Relaxed structures: MoSn2

One point defect at a time was put into MoSn2: Mo vacancy; Mo-on-Sn antisite; H interstitial. The perfect cell has 24 atoms. Its lattice was held, and the atoms relaxed.

MoSn2 (I4/mcm), relaxed in PBEsol:
{"group": "I4/mcm", "cell": {"a": 6.735, "c": 5.377}, "sites": [["Mo", "4a", 0, 0, 0.25], ["Sn", "8h", 0.1548, 0.3452, 0.5]]}

A neutral Mo vacancy in MoSn2 (I4/mcm), 24-atom cell, relaxed in r2SCAN:
{"group": "I422", "cell": {"a": 9.6, "c": 10.823}, "sites": [["Mo", "2a", 0, 0, 0], ["Mo", "4c", 0, 0.5, 0], ["Mo", "4d", 0, 0.5, 0.25], ["Mo", "4e", 0, 0, 0.2476], ["Sn", "16k", 0.0875, 0.2477, 0.3688], ["Sn", "16k", 0.0967, 0.2514, 0.8775]]}

A neutral Mo vacancy in MoSn2 (I4/mcm), 24-atom cell, relaxed in PBEsol:
{"group": "I422", "cell": {"a": 9.525, "c": 10.753}, "sites": [["Mo", "2a", 0, 0, 0], ["Mo", "4c", 0, 0.5, 0], ["Mo", "4d", 0, 0.5, 0.25], ["Mo", "4e", 0, 0, 0.2477], ["Sn", "16k", 0.0873, 0.2471, 0.3705], ["Sn", "16k", 0.0963, 0.2512, 0.8771]]}

A neutral Mo-on-Sn antisite in MoSn2 (I4/mcm), 24-atom cell, relaxed in r2SCAN:
{"group": "Imm2", "cell": {"a": 9.6, "b": 10.823, "c": 9.6}, "sites": [["Mo", "2a", 0, 0, 0.657], ["Mo", "8e", 0.2477, 0.1214, 0.7497], ["Mo", "8e", 0.2493, 0.3759, 0.7489], ["Sn", "2a", 0, 0, 0.3533], ["Sn", "2b", 0, 0.5, 0.3483], ["Sn", "2b", 0, 0.5, 0.653], ["Sn", "4c", 0.1532, 0, 0.0019], ["Sn", "4c", 0.155, 0.5, 0], ["Sn", "4d", 0, 0.2415, 0.8368], ["Sn", "4d", 0, 0.2474, 0.1541], ["Sn", "8e", 0.1554, 0.243, 0.502]]}

A neutral Mo-on-Sn antisite in MoSn2 (I4/mcm), 24-atom cell, relaxed in PBEsol:
{"group": "Imm2", "cell": {"a": 9.525, "b": 10.753, "c": 9.525}, "sites": [["Mo", "2a", 0, 0, 0.6592], ["Mo", "8e", 0.2477, 0.1214, 0.7495], ["Mo", "8e", 0.2493, 0.3759, 0.7489], ["Sn", "2a", 0, 0, 0.3546], ["Sn", "2b", 0, 0.5, 0.3473], ["Sn", "2b", 0, 0.5, 0.6533], ["Sn", "4c", 0.1536, 0, 0.0019], ["Sn", "4c", 0.1552, 0.5, 0.9996], ["Sn", "4d", 0, 0.2422, 0.8366], ["Sn", "4d", 0, 0.2474, 0.1545], ["Sn", "8e", 0.1555, 0.2439, 0.5017]]}

A neutral H interstitial in MoSn2 (I4/mcm), 24-atom cell, relaxed in r2SCAN:
{"group": "Imm2", "cell": {"a": 9.6, "b": 9.6, "c": 10.823}, "sites": [["H", "2b", 0, 0.5, 0.7469], ["Mo", "8e", 0.2498, 0.2503, 0.3732], ["Mo", "8e", 0.2498, 0.2503, 0.1204], ["Sn", "4c", 0.153, 0.5, 0.4976], ["Sn", "4c", 0.153, 0.5, 0.996], ["Sn", "4c", 0.1571, 0, 0.2468], ["Sn", "4c", 0.1571, 0, 0.7468], ["Sn", "4d", 0, 0.1521, 0.4914], ["Sn", "4d", 0, 0.1521, 0.0022], ["Sn", "4d", 0, 0.3111, 0.7468], ["Sn", "4d", 0, 0.3461, 0.2468]]}

A neutral H interstitial in MoSn2 (I4/mcm), 24-atom cell, relaxed in PBEsol:
{"group": "Imm2", "cell": {"a": 9.525, "b": 9.525, "c": 10.753}, "sites": [["H", "2b", 0, 0.5, 0.7472], ["Mo", "8e", 0.2495, 0.2504, 0.1205], ["Mo", "8e", 0.2495, 0.2504, 0.3732], ["Sn", "4c", 0.1532, 0.5, 0.4983], ["Sn", "4c", 0.1532, 0.5, 0.9954], ["Sn", "4c", 0.1574, 0, 0.2468], ["Sn", "4c", 0.1577, 0, 0.7468], ["Sn", "4d", 0, 0.1524, 0.4916], ["Sn", "4d", 0, 0.1524, 0.002], ["Sn", "4d", 0, 0.3104, 0.7468], ["Sn", "4d", 0, 0.346, 0.2468]]}
